Relaxed structures: EuPdP

In EuPdP, one P atom in 8 was replaced by Cl or As. All runs used one cell of 24 atoms, in which the atoms and the lattice relaxed.

Cl substituting for P in EuPdP (P63/mmc), 1 in 8, spin-polarized, relaxed in PBEsol:
{"group": "P-6m2", "cell": {"a": 8.305, "c": 7.983}, "sites": [["Cl", "1b", 0, 0, 0.5], ["Eu", "2h", "1/3", "2/3", 0.2461], ["Eu", "6n", 0.3396, 0.1698, 0.2474], ["P", "1e", "2/3", "1/3", 0], ["P", "3j", 0.1655, 0.331, 0], ["P", "3k", 0.5026, 0.0052, 0.5], ["Pd", "1a", 0, 0, 0], ["Pd", "1f", "2/3", "1/3", 0.5], ["Pd", "3j", 0.0006, 0.5003, 0], ["Pd", "3k", 0.1765, 0.3531, 0.5]]}

Cl substituting for P in EuPdP (P63/mmc), 1 in 8, spin-polarized, relaxed in r2SCAN:
{"group": "P-6m2", "cell": {"a": 8.395, "c": 8.196}, "sites": [["Cl", "1b", 0, 0, 0.5], ["Eu", "2h", "1/3", "2/3", 0.2461], ["Eu", "6n", 0.3397, 0.1698, 0.2476], ["P", "1e", "2/3", "1/3", 0], ["P", "3j", 0.1653, 0.3305, 0], ["P", "3k", 0.5032, 0.0064, 0.5], ["Pd", "1a", 0, 0, 0], ["Pd", "1f", "2/3", "1/3", 0.5], ["Pd", "3j", 0.0009, 0.5005, 0], ["Pd", "3k", 0.1794, 0.3588, 0.5]]}

As substituting for P in EuPdP (P63/mmc), 1 in 8, spin-polarized, relaxed in PBEsol:
{"group": "P-6m2", "cell": {"a": 8.255, "c": 8.1}, "sites": [["As", "1d", "1/3", "2/3", 0.5], ["Eu", "2i", "2/3", "1/3", 0.2477], ["Eu", "6n", 0.1656, 0.3313, 0.2482], ["P", "1a", 0, 0, 0], ["P", "3j", 0.0006, 0.5003, 0], ["P", "3k", 0.3306, 0.1653, 0.5], ["Pd", "1b", 0, 0, 0.5], ["Pd", "1c", "1/3", "2/3", 0], ["Pd", "3j", 0.3337, 0.1669, 0], ["Pd", "3k", 0.5053, 0.0106, 0.5]]}

As substituting for P in EuPdP (P63/mmc), 1 in 8, spin-polarized, relaxed in r2SCAN:
{"group": "P-6m2", "cell": {"a": 8.321, "c": 8.35}, "sites": [["As", "1f", "2/3", "1/3", 0.5], ["Eu", "2h", "1/3", "2/3", 0.2478], ["Eu", "6n", 0.3315, 0.1657, 0.2484], ["P", "1a", 0, 0, 0], ["P", "3j", 0.5003, 0.0006, 0], ["P", "3k", 0.1652, 0.3305, 0.5], ["Pd", "1b", 0, 0, 0.5], ["Pd", "1e", "2/3", "1/3", 0], ["Pd", "3j", 0.1669, 0.3338, 0], ["Pd", "3k", 0.0111, 0.5055, 0.5]]}
